Relaxed structures: HfZrTi2O8

In HfZrTi2O8, every Ti atom was replaced by Si, Ge or Sn. Each began in the structure of HfZrTi2O8, and the atoms and the lattice relaxed within its symmetry.

HfZrSi2O8 (Cmm2), relaxed in PBE (GPAW):
{"group": "Cmm2", "cell": {"a": 6.435, "b": 6.446, "c": 6.036}, "sites": [["Hf", "2a", 0, 0, 0.7597], ["O", "4d", 0.1811, 0.5, 0.7862], ["O", "4d", 0.2027, 0.5, 0.2255], ["O", "4e", 0, 0.181, 0.4643], ["O", "4e", 0, 0.2029, 0.0242], ["Si", "2a", 0, 0, 0.2372], ["Si", "2b", 0, 0.5, 0.0125], ["Zr", "2b", 0, 0.5, 0.4901]]}

HfZrSi2O8 (Cmm2), held on the lattice of HfZrTi2O8, relaxed in PBE (GPAW):
{"group": "Cmm2", "cell": {"a": 6.74, "b": 6.749, "c": 6.228}, "sites": [["Hf", "2a", 0, 0, 0.7661], ["O", "4d", 0.1789, 0.5, 0.7864], ["O", "4d", 0.1895, 0.5, 0.2224], ["O", "4e", 0, 0.178, 0.4646], ["O", "4e", 0, 0.19, 0.0277], ["Si", "2a", 0, 0, 0.2408], ["Si", "2b", 0, 0.5, 0.0082], ["Zr", "2b", 0, 0.5, 0.4826]]}
